Relaxed structures: CaOBr

One point defect at a time was put into CaOBr: Ca vacancy; H interstitial. The perfect cell has 24 atoms. Its lattice was held, and the atoms relaxed.

CaOBr (C2/m), relaxed in r2SCAN+D3(BJ) (our DFT code):
{"group": "C2/m", "cell": {"a": 6.294, "b": 4.433, "c": 9.273, "beta": 96.56}, "sites": [["Br", "4i", 0.2215, 0, 0.3283], ["Ca", "4i", 0.1917, 0, 0.8471], ["O", "4g", 0, 0.3314, 0]]}

CaOBr (C2/m), relaxed in rVV10 (our DFT code):
{"group": "C2/m", "cell": {"a": 6.365, "b": 4.442, "c": 9.297, "beta": 96.85}, "sites": [["Br", "4i", 0.2215, 0, 0.3328], ["Ca", "4i", 0.1905, 0, 0.8451], ["O", "4g", 0, 0.3278, 0]]}

CaOBr (C2/m), relaxed in LDA (SIESTA):
{"group": "C2/m", "cell": {"a": 6.193, "b": 4.332, "c": 9.083, "beta": 96.77}, "sites": [["Br", "4i", 0.2232, 0, 0.3338], ["Ca", "4i", 0.1897, 0, 0.8452], ["O", "4g", 0, 0.3287, 0]]}

A neutral Ca vacancy in CaOBr (C2/m), 24-atom cell, spin-polarized, relaxed in r2SCAN+D3(BJ) (our DFT code):
23
Lattice="6.2924 4.4334 -0.123 -6.2924 4.4334 0.123 -0.879 -4.4334 9.2315" pbc="T T T"
O 3.37 3.754 -0.008
O 3.37 5.113 -0.008
O -0.243 2.678 0.222
O -0.243 6.189 0.222
Ca 1.852 2.245 1.128
Ca 1.852 6.622 1.128
Ca -1.368 4.433 1.403
Ca -1.117 0 1.645
Br 1.126 4.433 2.849
Br 1.337 0 2.945
Br 4.204 2.224 2.926
Br -2.088 2.209 3.049
Br -1.743 4.433 6.017
Br -2.818 0 6.09
Br 0.902 -1.688 6.81
Br 0.902 1.688 6.81
Ca -5.462 0 7.546
Ca -2.567 -2.305 7.706
Ca -2.567 2.305 7.706
O -0.881 -3.131 9.197
O -3.969 -0.742 9.212
O -3.969 0.742 9.212
O -0.881 3.131 9.197

A neutral Ca vacancy in CaOBr (C2/m), 24-atom cell, spin-polarized, relaxed in rVV10 (our DFT code) (doubtful):
23
Lattice="6.3638 4.4424 -0.1371 -6.3638 4.4424 0.1371 -0.9093 -4.4424 9.2525" pbc="T T T"
O 3.374 3.745 -0.044
O 3.374 5.14 -0.044
O -0.123 2.824 0.103
O -0.123 6.06 0.103
Ca 1.865 2.28 1.204
Ca 1.865 6.604 1.204
Ca -1.339 4.442 1.404
Ca -1.089 0 1.58
Br 4.281 2.256 2.936
Br 1.344 0 3.007
Br 1.106 4.442 2.97
Br -2.083 2.186 3.073
Br -1.805 4.442 6.031
Br -3.036 0 6.066
Br 0.915 -1.645 6.687
Br 0.915 1.645 6.687
Ca -2.614 -2.268 7.762
Ca -5.727 0 7.782
Ca -2.614 2.268 7.762
O -0.88 -3.096 9.218
O -0.88 3.096 9.218
O -4.041 -0.763 9.266
O -4.041 0.763 9.266

A neutral H interstitial in CaOBr (C2/m), 24-atom cell, spin-polarized, relaxed in r2SCAN+D3(BJ) (our DFT code):
{"group": "C2/m", "cell": {"a": 12.587, "b": 8.867, "c": 10.596, "beta": 119.6}, "sites": [["Br", "4i", 0.1902, 0.5, 0.67], ["Br", "4i", 0.2005, 0, 0.674], ["Br", "8j", 0.0541, 0.247, 0.3353], ["Ca", "4i", 0.0728, 0.5, 0.8515], ["Ca", "4i", 0.0782, 0, 0.8463], ["Ca", "8j", 0.1701, 0.246, 0.1538], ["H", "2b", 0, 0.5, 0], ["O", "4g", 0, 0.0822, 0], ["O", "4g", 0, 0.3685, 0], ["O", "8j", 0.2486, 0.1669, 0.9988]]}

A neutral H interstitial in CaOBr (C2/m), 24-atom cell, spin-polarized, relaxed in rVV10 (our DFT code):
{"group": "C2/m", "cell": {"a": 12.731, "b": 8.885, "c": 10.623, "beta": 119.66}, "sites": [["Br", "4i", 0.1875, 0.5, 0.6633], ["Br", "4i", 0.1983, 0, 0.6688], ["Br", "8j", 0.0561, 0.2473, 0.3398], ["Ca", "4i", 0.074, 0.5, 0.8511], ["Ca", "4i", 0.0783, 0, 0.8466], ["Ca", "8j", 0.1701, 0.2452, 0.1539], ["H", "2b", 0, 0.5, 0], ["O", "4g", 0, 0.085, 0], ["O", "4g", 0, 0.3674, 0], ["O", "8j", 0.249, 0.1645, 0.9992]]}

A neutral H interstitial in CaOBr (C2/m), 24-atom cell, spin-polarized, relaxed in LDA (SIESTA) (doubtful):
{"group": "C2/m", "cell": {"a": 12.385, "b": 8.663, "c": 10.373, "beta": 119.59}, "sites": [["Br", "4i", 0.1852, 0.5, 0.6606], ["Br", "4i", 0.1986, 0, 0.6671], ["Br", "8j", 0.0559, 0.2474, 0.3412], ["Ca", "4i", 0.0736, 0.5, 0.8539], ["Ca", "4i", 0.0788, 0, 0.8478], ["Ca", "8j", 0.1706, 0.2439, 0.1538], ["H", "2b", 0, 0.5, 0], ["O", "4g", 0, 0.0854, 0], ["O", "4g", 0, 0.3651, 0], ["O", "8j", 0.2491, 0.1647, 0.9984]]}
